Relaxed structures from a DFT study of interstitial Al in InN (P63mc)

They can include metastable forms and reference structures, such as a clean host or a free molecule. Learned potentials proposed many of the starting structures, and made any amorphous part.

A periodic cell (AlIn36N36, charge +3), relaxed in r2SCAN:
73
Lattice="10.6423 0 0 5.3212 9.2165 0 0 0 11.4437" pbc="T T T"
Al 10.624 0.007 1.622
N 10.644 1.817 2.116
N 5.324 5.083 2.15
N 6.88 8.329 2.111
N 14.388 8.317 2.122
N 3.585 2.08 2.151
N 7.056 2.083 2.152
N 8.856 5.124 2.164
N 12.425 5.123 2.166
N 10.641 8.213 2.164
In 10.639 4.094 2.833
In 8.858 7.184 2.831
In 12.421 7.183 2.837
In 5.32 1.046 2.881
In 3.558 4.1 2.881
In 7.085 4.101 2.887
In 1.962 1.143 3.06
In 8.67 1.148 3.073
In 5.318 6.953 3.067
N 5.331 1.051 5.035
N 3.566 4.106 5.036
N 7.095 4.104 5.042
N 10.65 4.084 4.982
N 8.85 7.199 4.979
N 12.447 7.197 4.984
N 1.795 1.048 5.146
N 8.863 1.048 5.154
N 5.328 7.164 5.151
In 8.875 5.137 5.681
In 12.428 5.133 5.681
In 10.648 8.213 5.679
In 3.593 2.084 5.797
In 7.067 2.084 5.805
In 10.652 2.084 5.789
In 5.33 5.092 5.802
In 7.117 8.2 5.786
In 14.183 8.198 5.79
N 8.868 5.129 7.848
N 12.424 5.126 7.847
N 10.643 8.207 7.846
N 3.563 2.064 7.941
N 7.092 2.061 7.95
N 10.646 2.07 7.946
N 5.325 5.118 7.947
N 7.107 8.196 7.943
N 14.183 8.196 7.949
In 10.645 4.144 8.542
In 8.902 7.16 8.541
In 12.384 7.159 8.537
In 1.789 1.04 8.566
In 5.325 1.019 8.598
In 8.867 1.038 8.578
In 3.538 4.113 8.598
In 7.112 4.113 8.598
In 5.326 7.168 8.572
N 10.65 4.173 10.727
N 12.37 7.15 10.722
N 8.927 7.15 10.727
N 1.78 1.035 10.763
N 5.337 1.034 10.764
N 8.905 1.024 10.784
N 3.556 4.114 10.763
N 7.109 4.108 10.763
N 5.334 7.199 10.775
In 10.666 2.162 11.259
In 14.111 8.148 11.255
In 7.189 8.166 11.259
In 3.568 2.067 11.427
In 7.107 2.063 11.43
In 5.334 5.128 11.428
In 8.862 5.127 11.439
In 12.44 5.126 11.44
In 10.649 8.223 11.438

A periodic cell (AlIn36N36, charge +3), relaxed in r2SCAN:
73
Lattice="10.6423 0 0 5.3212 9.2165 0 0 0 11.4437" pbc="T T T"
In 3.705 2.101 0.177
In 10.554 2.103 0.176
In 7.132 8.027 0.192
N 7.124 2.026 2.077
N 5.352 5.094 2.074
N 8.895 5.094 2.078
N 12.446 5.102 2.099
N 10.677 8.167 2.091
N 14.218 8.171 2.093
N 3.617 2.048 2.337
N 10.634 2.05 2.336
N 7.128 8.123 2.359
In 1.804 1.006 2.781
In 5.42 0.962 2.821
In 8.831 0.966 2.824
In 7.122 4.072 2.772
In 3.578 4.152 2.824
In 10.67 4.152 2.823
In 5.278 7.101 2.82
In 8.976 7.099 2.821
In 12.448 7.147 2.783
N 5.417 0.962 4.994
N 8.852 0.969 4.995
N 7.128 4.073 4.96
N 3.583 4.153 4.996
N 10.678 4.151 4.995
N 5.295 7.113 4.993
N 8.975 7.107 4.995
N 12.457 7.15 4.958
N 1.814 1.004 5.141
In 3.746 2.125 5.432
In 10.526 2.123 5.436
In 7.136 7.987 5.397
In 7.132 2.047 5.707
In 5.379 5.091 5.712
In 8.882 5.086 5.71
In 12.452 5.139 5.709
In 10.714 8.151 5.712
In 14.198 8.157 5.709
Al 1.813 0.995 6.998
N 3.342 1.881 7.796
N 10.919 1.874 7.805
N 7.124 8.456 7.797
N 7.125 2.015 7.871
N 5.348 5.094 7.875
N 8.901 5.091 7.873
N 12.445 5.092 7.863
N 10.671 8.161 7.866
N 14.222 8.164 7.864
In 5.307 0.991 8.514
In 8.945 0.991 8.515
In 3.549 4.031 8.517
In 10.7 4.031 8.519
In 5.373 7.185 8.513
In 8.877 7.179 8.513
In 7.123 4.066 8.567
In 12.447 7.14 8.564
In 1.806 0.981 9.358
N 5.313 1.021 10.685
N 8.945 1.022 10.686
N 3.575 4.034 10.689
N 10.685 4.036 10.692
N 7.131 4.075 10.715
N 5.395 7.179 10.687
N 8.867 7.178 10.689
N 12.454 7.15 10.717
In 7.129 2.019 11.347
In 5.349 5.106 11.343
In 8.911 5.105 11.347
N 1.807 1.003 11.36
In 12.452 5.097 11.374
In 10.673 8.177 11.366
In 14.233 8.179 11.369

A periodic cell (AlIn36N36, charge +3), relaxed in r2SCAN:
73
Lattice="10.6423 0 0 5.3212 9.2165 0 0 0 11.4437" pbc="T T T"
Al 8.855 2.969 1.553
N 3.534 2.028 2.138
N 7.272 2.123 2.095
N 10.437 2.125 2.093
N 8.861 4.801 2.065
N 5.275 5.115 2.126
N 12.437 5.114 2.127
N 14.179 8.117 2.131
N 7.072 8.151 2.139
N 10.638 8.153 2.139
In 1.75 0.997 2.808
In 5.319 0.997 2.811
In 3.534 4.08 2.849
In 8.855 7.126 2.804
In 5.297 7.131 2.863
In 12.412 7.133 2.86
In 6.903 4.163 3.023
In 10.808 4.164 3.026
In 8.858 0.76 3.064
N 1.741 1.023 4.958
N 5.338 1.023 4.959
N 3.538 4.095 5.003
N 8.861 7.122 4.951
N 5.296 7.159 5.018
N 12.423 7.157 5.016
N 8.861 0.999 5.138
N 7.069 4.092 5.116
N 10.649 4.09 5.118
In 3.54 2.042 5.65
In 7.086 8.176 5.654
In 10.636 8.176 5.655
In 7.07 2.031 5.769
In 10.653 2.028 5.771
In 5.275 5.132 5.763
In 8.859 5.121 5.757
In 12.445 5.132 5.764
In 14.181 8.146 5.797
N 3.532 2.047 7.816
N 7.079 8.172 7.821
N 10.627 8.172 7.821
N 7.066 2.036 7.93
N 10.641 2.033 7.931
N 5.288 5.124 7.909
N 8.853 5.115 7.914
N 12.414 5.124 7.91
N 14.174 8.195 7.945
In 1.798 0.988 8.504
In 5.268 0.99 8.503
In 7.061 4.103 8.539
In 10.643 4.099 8.539
In 8.852 7.185 8.519
In 8.852 1.029 8.579
In 3.53 4.074 8.568
In 5.316 7.17 8.573
In 12.389 7.171 8.574
N 1.832 0.969 10.689
N 5.248 0.975 10.687
N 3.538 4.086 10.736
N 7.079 4.098 10.735
N 10.64 4.097 10.735
N 5.304 7.184 10.739
N 8.86 7.205 10.705
N 12.416 7.184 10.739
N 8.861 1.108 10.811
In 6.953 2.018 11.227
In 10.77 2.018 11.225
In 8.861 5.189 11.243
In 3.539 2.056 11.412
In 5.296 5.137 11.402
In 12.422 5.136 11.403
In 7.076 8.167 11.415
In 10.643 8.171 11.414
In 14.181 8.218 11.414

A periodic cell (AlIn70N70, charge +3), relaxed in r2SCAN:
141
Lattice="10.6423 6.1444 -5.7219 3.5474 12.2887 5.7219 12.4161 -3.0722 5.7219" pbc="T T T"
Al 10.635 6.145 -4.055
N 9.079 5.244 -3.609
N 12.198 5.248 -3.61
N 10.642 7.946 -3.609
In 7.12 4.112 -2.897
In 10.641 3.839 -2.678
In 8.641 7.299 -2.676
In 12.642 7.3 -2.681
N 1.771 1.023 -0.694
N 7.134 4.119 -0.743
N 14.156 4.123 -0.735
N 17.721 4.104 -0.7
N 15.965 7.18 -0.695
N 10.647 10.199 -0.735
N 14.199 10.237 -0.695
N 12.414 13.296 -0.699
N 10.645 4.076 -0.595
N 8.852 7.182 -0.594
N 12.442 7.184 -0.595
In 3.566 2.06 -0.027
In 7.108 2.065 -0.02
In 14.182 2.066 -0.018
In 5.342 5.125 -0.02
In 15.947 5.135 -0.014
In 19.493 5.124 -0.015
In 17.738 8.197 0.013
In 12.419 11.244 -0.014
In 8.879 11.251 -0.018
In 15.967 11.264 0.013
In 14.183 14.319 -0.015
In 10.635 1.999 0.062
In 8.864 5.118 0.057
In 12.424 5.122 0.061
In 7.047 8.213 0.063
In 10.647 8.2 0.061
In 14.24 8.222 0.075
N 3.627 2.096 2.141
N 7.123 2.068 2.147
N 17.783 2.067 2.149
N 5.351 5.136 2.147
N 10.68 14.369 2.15
N 5.278 -0.999 2.162
N 10.643 2.049 2.207
N 14.219 2.069 2.151
N 1.772 5.073 2.162
N 8.87 5.123 2.2
N 12.408 5.124 2.207
N 15.932 5.136 2.154
N 19.428 5.165 2.152
N 21.29 8.145 2.167
N 7.095 8.196 2.208
N 10.64 8.187 2.207
N 14.192 8.196 2.221
N 17.717 8.202 2.178
N 12.413 11.233 2.153
N 15.96 11.245 2.178
N 8.9 11.282 2.152
N 19.502 11.262 2.184
N 14.185 14.246 2.152
N 17.697 14.368 2.166
In 15.987 1.035 2.839
In 12.442 1.06 2.83
In 23.061 7.143 2.834
In 7.137 10.248 2.831
In 8.888 13.331 2.839
In 17.716 16.402 2.834
In 5.38 1.044 2.864
In 8.869 1.026 2.874
In 3.592 4.14 2.864
In 7.099 4.1 2.881
In 10.637 4.099 2.887
In 14.185 4.104 2.877
In 17.674 4.107 2.86
In 5.322 7.169 2.874
In 8.867 7.165 2.887
In 12.418 7.171 2.897
In 15.961 7.169 2.894
In 19.475 7.207 2.877
In 10.645 10.235 2.877
In 14.187 10.242 2.893
In 17.731 10.239 2.879
In 21.277 10.223 2.853
In 12.393 13.255 2.861
In 15.977 13.265 2.877
In 19.49 13.318 2.853
N 10.652 -2.055 5.042
N 8.866 1.022 5.039
N 15.983 1.029 5.01
N 12.429 1.098 5.012
N 7.092 4.095 5.042
N 10.636 4.102 5.049
N 14.196 4.104 5.04
N 17.735 4.1 5.025
N 5.318 7.168 5.039
N 8.87 7.162 5.049
N 19.509 7.163 5.043
N 7.163 10.217 5.013
N 10.652 10.244 5.04
N 21.277 10.221 5.021
N 3.546 10.25 5.038
N 8.881 13.329 5.01
N 12.418 13.31 5.025
N 15.958 13.315 5.043
N 19.49 13.317 5.02
N 22.989 13.273 4.998
N 12.417 7.17 5.062
N 15.969 7.17 5.063
N 14.193 10.246 5.062
N 17.736 10.241 5.05
In 12.42 -0.921 5.54
In 5.408 11.219 5.54
In 24.737 14.281 5.534
In 10.624 2.065 5.717
In 14.229 2.068 5.715
In 8.863 5.118 5.736
In 12.415 5.116 5.722
In 15.962 5.122 5.734
In 7.099 8.171 5.717
In 10.637 8.196 5.722
In 14.19 8.194 5.737
In 17.739 8.199 5.738
In 23.049 11.228 5.701
In 8.904 11.291 5.714
In 12.416 11.264 5.734
In 15.969 11.265 5.738
In 19.514 11.268 5.706
In 21.248 14.348 5.701
N 12.408 5.093 7.89
N 15.955 5.099 7.905
N 10.613 8.201 7.89
N 14.174 8.185 7.924
N 17.747 8.188 7.922
N 12.393 11.269 7.906
N 15.963 11.279 7.922
N 19.529 11.277 7.881
In 12.374 7.146 8.533
In 17.755 10.253 8.544
In 14.176 4.073 8.576
In 15.96 7.152 8.552
In 10.615 10.243 8.576
In 14.174 10.247 8.554

A periodic cell (AlIn36N36, charge +3), relaxed in r2SCAN:
73
Lattice="10.6423 0 0 5.3212 9.2165 0 0 0 11.4437" pbc="T T T"
Al 7.333 0.161 1.357
N 11.016 8.434 1.963
N 7.158 1.92 2.051
N 3.553 2.102 2.108
N 10.706 2.112 2.125
N 12.443 5.135 2.106
N 5.344 5.161 2.111
N 8.922 5.175 2.113
N 7.144 8.25 2.111
N 14.087 8.352 2.054
In 1.808 1.081 2.84
In 3.563 4.132 2.822
In 7.136 4.133 2.784
In 10.686 4.139 2.843
In 5.354 7.225 2.787
In 8.937 7.237 2.76
In 5.239 1.165 2.952
In 12.474 7.064 2.951
In 9.094 1.185 3.063
N 7.119 4.111 4.938
N 5.322 7.225 4.939
N 8.931 7.233 4.907
N 1.763 1.077 4.996
N 3.552 4.128 4.974
N 10.661 4.104 4.999
N 5.326 1.079 5.065
N 8.88 1.061 5.129
N 12.441 7.186 5.064
In 5.331 5.154 5.61
In 8.896 5.17 5.617
In 7.128 8.236 5.619
In 3.522 2.102 5.714
In 12.427 5.115 5.719
In 10.665 8.233 5.716
In 14.218 8.213 5.747
In 7.101 2.108 5.753
In 10.67 2.093 5.793
N 5.3 5.133 7.777
N 8.877 5.155 7.784
N 7.106 8.222 7.786
N 3.494 2.077 7.866
N 7.073 2.088 7.925
N 12.393 5.102 7.871
N 10.643 8.216 7.875
N 14.192 8.194 7.918
N 10.577 2.036 7.951
In 5.266 1.059 8.495
In 3.546 4.121 8.534
In 10.608 4.107 8.549
In 7.094 4.181 8.459
In 12.401 7.147 8.501
In 5.37 7.165 8.456
In 8.851 7.184 8.487
In 1.742 1.03 8.553
In 8.802 1.01 8.616
N 7.105 4.252 10.639
N 5.437 7.138 10.637
N 1.697 1.049 10.72
N 5.266 1.073 10.682
N 3.545 4.121 10.706
N 10.604 4.06 10.716
N 12.412 7.142 10.69
N 8.858 7.187 10.671
N 8.636 0.915 10.942
In 6.952 2.276 11.179
In 14.298 7.997 11.189
In 10.606 8.2 11.201
In 10.54 2.02 11.422
In 3.478 2.075 11.386
In 5.303 5.136 11.39
In 12.382 5.088 11.383
In 8.9 5.165 11.39
In 7.126 8.236 11.387

A periodic cell (AlIn36N36, charge +3), relaxed in HSE06:
73
Lattice="10.6423 0 0 5.3212 9.2165 0 0 0 11.4437" pbc="T T T"
Al 10.627 0.006 1.646
N 10.646 1.816 2.118
N 6.883 8.33 2.114
N 14.388 8.316 2.122
N 3.587 2.08 2.157
N 7.057 2.082 2.159
N 5.324 5.084 2.157
N 8.86 5.124 2.162
N 12.425 5.124 2.162
N 10.642 8.21 2.163
In 10.642 4.106 2.838
In 8.87 7.176 2.838
In 12.413 7.176 2.841
In 5.32 1.042 2.881
In 3.555 4.101 2.881
In 7.087 4.102 2.885
In 1.962 1.142 3.056
In 8.675 1.144 3.064
In 5.32 6.958 3.06
N 5.331 1.048 5.036
N 3.564 4.108 5.036
N 7.095 4.106 5.04
N 10.649 4.087 4.983
N 8.854 7.196 4.982
N 12.445 7.196 4.984
N 1.797 1.049 5.14
N 8.86 1.049 5.144
N 5.329 7.162 5.142
In 8.873 5.134 5.692
In 12.428 5.133 5.689
In 10.649 8.213 5.691
In 3.593 2.085 5.794
In 7.066 2.085 5.802
In 10.65 2.082 5.782
In 5.329 5.092 5.801
In 7.117 8.2 5.78
In 14.184 8.199 5.783
N 3.563 2.064 7.937
N 7.09 2.062 7.944
N 10.646 2.068 7.938
N 5.325 5.118 7.944
N 8.867 5.128 7.856
N 12.424 5.126 7.853
N 7.106 8.197 7.937
N 10.644 8.208 7.855
N 14.184 8.196 7.94
In 10.645 4.141 8.54
In 8.9 7.161 8.541
In 12.388 7.16 8.537
In 1.789 1.041 8.564
In 5.325 1.022 8.601
In 8.865 1.038 8.572
In 3.54 4.112 8.6
In 7.109 4.112 8.601
In 5.325 7.167 8.569
N 10.65 4.168 10.726
N 8.926 7.153 10.728
N 12.371 7.151 10.723
N 1.777 1.034 10.761
N 5.335 1.037 10.768
N 8.901 1.025 10.777
N 3.557 4.114 10.767
N 7.107 4.109 10.767
N 5.332 7.202 10.772
In 10.661 2.157 11.259
In 7.187 8.166 11.26
In 14.111 8.152 11.253
In 3.564 2.067 11.43
In 7.107 2.063 11.433
In 5.333 5.132 11.431
In 8.864 5.127 11.435
In 12.438 5.126 11.435
In 10.65 8.222 11.436

A periodic cell (AlIn36N36, charge +2, net moment 1 μB), relaxed in HSE06:
73
Lattice="10.6423 0 0 5.3212 9.2165 0 0 0 11.4437" pbc="T T T"
Al 10.634 0.01 1.647
N 10.649 1.817 2.124
N 6.887 8.332 2.118
N 14.394 8.321 2.125
N 3.593 2.083 2.158
N 7.057 2.084 2.159
N 5.326 5.083 2.158
N 8.864 5.126 2.161
N 12.424 5.126 2.162
N 10.645 8.209 2.163
In 10.643 4.107 2.842
In 8.871 7.176 2.84
In 12.417 7.177 2.843
In 5.323 1.038 2.881
In 3.555 4.104 2.881
In 7.092 4.104 2.884
In 1.966 1.144 3.056
In 8.678 1.145 3.061
In 5.323 6.959 3.057
N 5.329 1.044 5.036
N 3.561 4.106 5.036
N 7.095 4.106 5.04
N 10.649 4.089 4.988
N 8.857 7.192 4.986
N 12.441 7.192 4.989
N 1.797 1.047 5.141
N 8.857 1.048 5.144
N 5.328 7.16 5.141
In 8.873 5.133 5.697
In 12.427 5.132 5.696
In 10.649 8.211 5.696
In 3.593 2.084 5.792
In 7.064 2.084 5.797
In 10.65 2.081 5.778
In 5.329 5.09 5.796
In 7.118 8.197 5.776
In 14.182 8.197 5.777
N 3.565 2.065 7.934
N 7.088 2.064 7.939
N 10.646 2.068 7.934
N 5.325 5.115 7.937
N 8.867 5.128 7.861
N 12.425 5.127 7.859
N 7.106 8.198 7.932
N 10.645 8.208 7.861
N 14.185 8.197 7.934
In 10.645 4.138 8.541
In 8.899 7.162 8.542
In 12.39 7.161 8.54
In 1.79 1.041 8.562
In 5.324 1.023 8.603
In 8.863 1.039 8.568
In 3.541 4.111 8.602
In 7.108 4.111 8.602
In 5.325 7.164 8.564
N 10.648 4.166 10.727
N 8.92 7.156 10.727
N 12.375 7.155 10.725
N 1.776 1.036 10.755
N 5.331 1.037 10.768
N 8.893 1.03 10.766
N 3.554 4.112 10.767
N 7.104 4.109 10.767
N 5.329 7.193 10.759
In 10.657 2.153 11.264
In 7.178 8.168 11.263
In 14.119 8.158 11.26
In 3.561 2.066 11.432
In 7.104 2.063 11.433
In 5.33 5.132 11.432
In 8.863 5.129 11.435
In 12.436 5.128 11.435
In 10.649 8.221 11.436

A periodic cell (AlIn36N36, charge +3), relaxed in DD-RSH-CAM:
73
Lattice="10.6423 0 0 5.3212 9.2165 0 0 0 11.4437" pbc="T T T"
Al 10.627 0.005 1.648
N 10.646 1.812 2.116
N 6.88 8.331 2.112
N 14.391 8.318 2.12
N 3.587 2.08 2.157
N 7.057 2.082 2.159
N 5.324 5.083 2.157
N 8.86 5.124 2.163
N 12.425 5.124 2.163
N 10.642 8.21 2.164
In 10.642 4.104 2.837
In 8.868 7.177 2.837
In 12.415 7.177 2.84
In 5.32 1.043 2.881
In 3.555 4.101 2.88
In 7.087 4.102 2.885
In 1.96 1.141 3.055
In 8.677 1.143 3.063
In 5.32 6.96 3.06
N 5.331 1.048 5.036
N 3.564 4.108 5.036
N 7.095 4.107 5.041
N 10.65 4.087 4.983
N 8.854 7.197 4.982
N 12.446 7.197 4.985
N 1.798 1.05 5.142
N 8.859 1.05 5.146
N 5.329 7.162 5.145
In 8.873 5.134 5.691
In 12.428 5.133 5.689
In 10.649 8.214 5.69
In 3.592 2.085 5.794
In 7.066 2.085 5.802
In 10.65 2.082 5.781
In 5.329 5.093 5.801
In 7.116 8.2 5.78
In 14.185 8.2 5.782
N 3.563 2.064 7.937
N 7.089 2.062 7.945
N 10.645 2.068 7.938
N 5.325 5.117 7.945
N 8.867 5.128 7.856
N 12.424 5.125 7.853
N 7.106 8.197 7.937
N 10.643 8.208 7.855
N 14.184 8.196 7.941
In 10.645 4.141 8.539
In 8.9 7.161 8.541
In 12.388 7.16 8.536
In 1.789 1.041 8.563
In 5.324 1.022 8.602
In 8.864 1.038 8.571
In 3.54 4.112 8.601
In 7.109 4.111 8.602
In 5.325 7.167 8.568
N 10.65 4.17 10.726
N 8.928 7.152 10.727
N 12.37 7.151 10.722
N 1.777 1.033 10.76
N 5.335 1.037 10.768
N 8.902 1.025 10.776
N 3.558 4.114 10.767
N 7.107 4.109 10.768
N 5.332 7.203 10.771
In 10.662 2.157 11.259
In 7.188 8.166 11.259
In 14.111 8.152 11.252
In 3.563 2.066 11.43
In 7.108 2.062 11.433
In 5.333 5.133 11.432
In 8.864 5.127 11.435
In 12.438 5.126 11.435
In 10.65 8.222 11.436

A periodic cell (AlIn36N36, charge +2, net moment 1 μB), relaxed in DD-RSH-CAM:
73
Lattice="10.6423 0 0 5.3212 9.2165 0 0 0 11.4437" pbc="T T T"
Al 10.634 0.01 1.653
N 10.649 1.811 2.122
N 6.882 8.334 2.116
N 14.398 8.323 2.123
N 3.593 2.083 2.159
N 7.056 2.085 2.16
N 5.326 5.082 2.158
N 8.863 5.125 2.161
N 12.425 5.126 2.162
N 10.644 8.209 2.162
In 10.643 4.107 2.841
In 8.872 7.176 2.84
In 12.416 7.176 2.843
In 5.323 1.038 2.88
In 3.555 4.104 2.88
In 7.091 4.103 2.883
In 1.966 1.144 3.056
In 8.678 1.145 3.061
In 5.323 6.959 3.056
N 5.329 1.044 5.036
N 3.561 4.107 5.036
N 7.096 4.106 5.04
N 10.649 4.089 4.988
N 8.857 7.193 4.986
N 12.441 7.192 4.989
N 1.798 1.048 5.143
N 8.857 1.049 5.146
N 5.328 7.16 5.143
In 8.872 5.133 5.696
In 12.428 5.132 5.695
In 10.649 8.212 5.696
In 3.593 2.084 5.791
In 7.064 2.084 5.797
In 10.65 2.081 5.779
In 5.329 5.091 5.795
In 7.118 8.197 5.776
In 14.183 8.198 5.778
N 3.565 2.065 7.934
N 7.088 2.064 7.94
N 10.646 2.068 7.935
N 5.325 5.115 7.938
N 8.867 5.127 7.861
N 12.425 5.126 7.86
N 7.106 8.197 7.933
N 10.645 8.208 7.861
N 14.185 8.197 7.936
In 10.645 4.138 8.541
In 8.899 7.162 8.542
In 12.39 7.161 8.54
In 1.79 1.041 8.562
In 5.324 1.023 8.602
In 8.862 1.039 8.567
In 3.541 4.11 8.601
In 7.107 4.11 8.602
In 5.325 7.164 8.564
N 10.648 4.167 10.727
N 8.921 7.156 10.727
N 12.375 7.155 10.725
N 1.776 1.036 10.755
N 5.332 1.037 10.769
N 8.894 1.03 10.766
N 3.554 4.113 10.768
N 7.104 4.109 10.768
N 5.33 7.195 10.759
In 10.658 2.153 11.263
In 7.178 8.168 11.262
In 14.119 8.158 11.258
In 3.561 2.066 11.432
In 7.104 2.063 11.433
In 5.33 5.132 11.432
In 8.863 5.129 11.434
In 12.435 5.129 11.434
In 10.649 8.221 11.435
